Hexagonal CaZn2Ga3 from first principles

CaZn2Ga3 was derived from CaPd2Ga3 (P6/mmm) by replacing Pd by Zn.

r2SCAN: meta-GGA DFT (our DFT code), gave the structure
HSE06: hybrid DFT (our DFT code), relaxed for itself

Computing times, on virtual CPUs of a shared Intel Xeon server
Method | k-points | One run
r2SCAN (our DFT code) | 8×8×9 | 42 s on 1 CPU
r2SCAN+SOC (our DFT code) | 8×8×9 | 84 s on 1 CPU
TM (VASP) | 8×8×9 | not given
HSE06 (our DFT code) | 7×7×7 | 58 s on 4 CPUs
HSE12+SOC (our DFT code) | 7×7×7 | 2.1 min on 16 CPUs
One run is the wall time to compute the 6-atom cell from scratch, at fixed geometry with those k-points, plus any analysis of its bands, orbitals and charges, which differs between methods.

The plasma energy is the unscreened one, from the bands' slopes on the Fermi surface, which was sampled on a fine grid of its own, and not on the k-mesh. It is not the plasmon's energy, which is shifted by transitions between bands. Among metals that have been measured, Drude fits to optical data mostly come within 10% of such values for simple and noble metals. They are up to about 40% lower for transition metals and their compounds, and lower still for strongly correlated ones. The mean over directions is a root mean square. The product ρλ of resistivity and mean free path follows from the Fermi surface alone, which was sampled on a fine grid of its own, and not on the k-mesh. It assumes one mean free path λ for all electrons, and gives neither ρ nor λ by itself. The smaller it is, the less resistivity a thin film's or wire's surfaces add. As a guide to real films it is rough: among metals that have been measured, fits to resistivity against thickness match it for some, and are larger for most, at times tenfold. The mean over directions is a harmonic one. HSE06 tends to make a metal's bands too wide and its moments too large, so a GGA is often nearer to measurement.

{"space_group": "P6/mmm (No. 191)", "abc_angstrom": [5.6, 5.6, 4.115], "angles": [90, 90, 120], "sites": [["Ca", "1a", 0, 0, 0], ["Ga", "3g", 0, 0.5, 0.5], ["Zn", "2c", 0.3333, 0.6667, 0]]}

At 0 K, HSE06 finds no imaginary vibration at the zone centre, though the machine-learned potential PET-MAD-S 1.6 finds almost no stiffness against one strain.

Property | r2SCAN | HSE06
Formation energy (eV/atom) | −0.234 | −0.210
Volume per atom (Å³) | 18.63 | 19.37
Drude plasma energy (mean over directions), in eV | 7.54 | n/a
Resistivity times mean free path, ρλ (mean over directions), in 10⁻¹⁶ Ω m² | 10.1 | n/a

It has no band gap in r2SCAN. It has none in HSE06 or HSE12+SOC either.